Relaxed structures: Y2ScInN4

A uniaxial stress strained Y2ScInN4 along [100]. Positive strain is tensile. Indices refer to the conventional cell of the ordered crystal (Cm). The atoms and the rest of the lattice relaxed, so that the only stress is the imposed one.

Y2ScInN4 (Cm), -0.75% uniaxial strain along [100], relaxed in PBE (VASP):
{"group": "Cm", "cell": {"a": 11.065, "b": 3.383, "c": 5.85, "beta": 99.09}, "sites": [["In", "2a", 0.2542, 0.5, 0.2572], ["N", "2a", 0.1185, 0, 0.3797], ["N", "2a", 0.1187, 0.5, 0.8527], ["N", "2a", 0.3756, 0, 0.1343], ["N", "2a", 0.3813, 0.5, 0.6226], ["Sc", "2a", 0.0008, 0.5, 0.5037], ["Y", "2a", 0.0016, 0, 0.0066], ["Y", "2a", 0.2493, 0, 0.7432]]}

Y2ScInN4 (Cm), -1.5% uniaxial strain along [100], relaxed in PBE (VASP):
{"group": "Cm", "cell": {"a": 10.981, "b": 3.386, "c": 5.862, "beta": 98.96}, "sites": [["In", "2a", 0.2542, 0.5, 0.2581], ["N", "2a", 0.1184, 0.5, 0.8519], ["N", "2a", 0.1187, 0, 0.3793], ["N", "2a", 0.3754, 0, 0.1344], ["N", "2a", 0.3814, 0.5, 0.6225], ["Sc", "2a", 0.0009, 0.5, 0.5036], ["Y", "2a", 0.0017, 0, 0.0069], ["Y", "2a", 0.2494, 0, 0.7433]]}

Y2ScInN4 (Cm), -2.25% uniaxial strain along [100], relaxed in PBE (VASP):
{"group": "Cm", "cell": {"a": 10.897, "b": 3.39, "c": 5.875, "beta": 98.86}, "sites": [["In", "2a", 0.2542, 0.5, 0.2589], ["N", "2a", 0.1182, 0.5, 0.8512], ["N", "2a", 0.1188, 0, 0.3791], ["N", "2a", 0.3753, 0, 0.1345], ["N", "2a", 0.3814, 0.5, 0.6224], ["Sc", "2a", 0.0009, 0.5, 0.5035], ["Y", "2a", 0.0017, 0, 0.0071], ["Y", "2a", 0.2495, 0, 0.7433]]}

Y2ScInN4 (Cm), -2.25% uniaxial strain along [100], other dimensions held, relaxed in PBE (VASP):
{"group": "Cm", "cell": {"a": 10.897, "b": 3.38, "c": 5.836, "beta": 99.04}, "sites": [["In", "2a", 0.2536, 0.5, 0.2571], ["N", "2a", 0.1185, 0, 0.3797], ["N", "2a", 0.1189, 0.5, 0.8533], ["N", "2a", 0.3756, 0, 0.135], ["N", "2a", 0.3814, 0.5, 0.6224], ["Sc", "2a", 0.0007, 0.5, 0.5027], ["Y", "2a", 0.0016, 0, 0.0066], ["Y", "2a", 0.2497, 0, 0.7433]]}
